Computed properties of PBr5 (P4/nmm)

PBr5 was built from PI5 (Pmmn; itself made from AsCl5 by substitution) by replacing I by Br.

VASP relaxed the cell in r2SCAN+D3(BJ), with PBE PAW potentials (P, Br), a 450 eV cutoff, Gaussian smearing of 0.1 eV. That geometry also served for the hybrid HSE06+D3(BJ) (VASP) and the hybrid HSEsol (VASP).

Computing times, on virtual CPUs of a shared AMD EPYC server
Method | k-points | One run
r2SCAN+D3(BJ) (VASP) | 4×4×5 | not given
r2SCAN+D3(BJ) (GPAW) | 4×4×5 | 4.4 min on 6 CPUs
r2SCAN+rVV10 (VASP) | 4×4×5 | not given
v2-sregTM (VASP) | 4×4×5 | not given
HSEsol (VASP) | 2×2×3 | not given
HSE06+D3(BJ) (VASP) | 4×4×6 | not given
One run is the wall time to compute the 12-atom cell from scratch, at fixed geometry with those k-points, plus any analysis of its bands, orbitals and charges, which differs between methods. HSE06+D3(BJ) (VASP) takes its exact exchange from every second k-point along each axis.

A machine-learned potential finds that this structure, once disturbed, distorts and gains at least 35 meV per atom. The formation energy's elemental references include the Br2 molecule and orthorhombic P. HSEsol is HSE06's screened hybrid on PBEsol in place of PBE.

The crystal is tetragonal (P4/nmm). Its primitive cell in extended XYZ format, in Å:
12
Lattice="7.8441 0 0 0 7.8441 0 0 0 6.2111" pbc="T T T"
P 0 3.922 5.137
P 3.922 0 1.074
Br 0 1.676 4.64
Br 0 6.168 4.64
Br 1.676 0 1.571
Br 6.168 0 1.571
Br 5.598 3.922 4.64
Br 2.246 3.922 4.64
Br 3.922 0 5.109
Br 0 3.922 1.102
Br 3.922 5.598 1.571
Br 3.922 2.246 1.571

P has 5 Br at 2.18 to 2.30 Å.

Band gap (eV): r2SCAN+D3(BJ) gives 0.00, HSE06+D3(BJ) gives 0.76, HSEsol gives 0.68
Formation energy (eV/atom): r2SCAN+D3(BJ) gives −0.428
Volume per atom (Å³): r2SCAN+D3(BJ) gives 31.85

It has no band gap in r2SCAN+D3(BJ).